Relaxed structures: Cd2Zn2Se3Te

Shear strain was applied to Cd2Zn2Se3Te between [001] and [010]. The strain is the decrease of the right angle between them, in hundredths of a radian. Indices refer to the conventional cell of the ordered crystal (Pmm2). On the tetragonal axes of the simpler crystal in which Se and Te aren't told apart, [001] is of the type <001> and [010] is of the type <100>. Only the atoms relaxed in the strained cells.

Cd2Zn2Se3Te (Pmm2), +1.2% shear strain between [001] and [010], relaxed in PBE:
{"group": "Pm", "cell": {"a": 6.106, "b": 4.268, "c": 8.589, "beta": 90.69}, "sites": [["Cd", "1b", 0.4715, 0.5, 0.5018], ["Cd", "1b", 0.5088, 0.5, 0.0015], ["Se", "1a", 0.7739, 0, 0.9987], ["Se", "1b", 0.2287, 0.5, 0.7587], ["Se", "1b", 0.2291, 0.5, 0.241], ["Te", "1a", 0.7721, 0, 0.4986], ["Zn", "1a", 0.0076, 0, 0.7621], ["Zn", "1a", 0.0082, 0, 0.2377]]}

Cd2Zn2Se3Te (Pmm2), +2.4% shear strain between [001] and [010], relaxed in PBE:
{"group": "Pm", "cell": {"a": 6.106, "b": 4.268, "c": 8.589, "beta": 91.38}, "sites": [["Cd", "1b", 0.4716, 0.5, 0.5035], ["Cd", "1b", 0.5089, 0.5, 0.003], ["Se", "1a", 0.7738, 0, 0.9975], ["Se", "1b", 0.2285, 0.5, 0.7585], ["Se", "1b", 0.2293, 0.5, 0.2408], ["Te", "1a", 0.772, 0, 0.4971], ["Zn", "1a", 0.0073, 0, 0.762], ["Zn", "1a", 0.0085, 0, 0.2375]]}

Cd2Zn2Se3Te (Pmm2), +3.6% shear strain between [001] and [010], relaxed in PBE:
{"group": "Pm", "cell": {"a": 6.107, "b": 4.268, "c": 8.59, "beta": 92.06}, "sites": [["Cd", "1b", 0.4717, 0.5, 0.5052], ["Cd", "1b", 0.509, 0.5, 0.0045], ["Se", "1a", 0.7737, 0, 0.9962], ["Se", "1b", 0.2284, 0.5, 0.7583], ["Se", "1b", 0.2295, 0.5, 0.2406], ["Te", "1a", 0.7718, 0, 0.4957], ["Zn", "1a", 0.0071, 0, 0.7619], ["Zn", "1a", 0.0089, 0, 0.2374]]}
